Relaxed structures: LaC2

One point defect at a time was put into LaC2: C vacancy; O interstitial; H interstitial. The perfect cell has 24 atoms. Its lattice was held, and the atoms relaxed.

A neutral C vacancy in LaC2 (I4/mmm), 24-atom cell, relaxed in PBE (VASP):
{"group": "I4mm", "cell": {"a": 7.899, "c": 13.141}, "sites": [["C", "2a", 0, 0, 0.2768], ["C", "2a", 0, 0, 0.6948], ["C", "2a", 0, 0, 0.7928], ["C", "4b", 0, 0.5, 0.2043], ["C", "4b", 0, 0.5, 0.3025], ["C", "8c", 0.2402, 0.2402, 0.0519], ["C", "8c", 0.248, 0.248, 0.4539], ["La", "2a", 0, 0, 0.4792], ["La", "2a", 0, 0, 0.9971], ["La", "4b", 0, 0.5, 0.0038], ["La", "8c", 0.2376, 0.2376, 0.2536]]}

A neutral O interstitial in LaC2 (I4/mmm), 24-atom cell, relaxed in PBE (VASP):
{"group": "I-4m2", "cell": {"a": 7.899, "c": 13.141}, "sites": [["C", "8i", 0, 0.2478, 0.179], ["C", "8i", 0, 0.2548, 0.0811], ["C", "8i", 0, 0.2582, 0.6792], ["C", "8i", 0, 0.2898, 0.5831], ["La", "8i", 0, 0.2361, 0.3854], ["La", "8i", 0, 0.2448, 0.8764], ["O", "2b", 0, 0, 0.5]]}

A neutral H interstitial in LaC2 (I4/mmm), 24-atom cell, relaxed in PBE (VASP):
25
Lattice="7.8991 0 0 0 7.8991 0 3.9496 3.9496 6.5707" pbc="T T T"
La 3.894 3.95 0.077
La 7.837 3.95 0.128
La 3.891 7.899 0.145
La 7.855 7.899 0.062
C 1.917 1.978 0.727
C 5.892 1.989 0.723
C 1.917 5.921 0.727
C 5.892 5.91 0.723
C 3.911 3.95 2.705
C 7.856 3.95 2.743
C 3.923 7.899 2.682
C 7.861 7.899 2.704
La 5.877 5.932 3.347
La 5.877 9.866 3.347
La 9.886 5.966 3.365
La 9.886 9.832 3.365
C 3.925 3.95 4.003
C 7.866 3.95 4.032
C 3.913 7.899 4.033
C 7.854 7.899 3.999
H 4.925 7.899 4.636
C 5.874 5.928 6.002
C 9.815 5.922 6
C 5.874 9.87 6.002
C 9.815 9.877 6
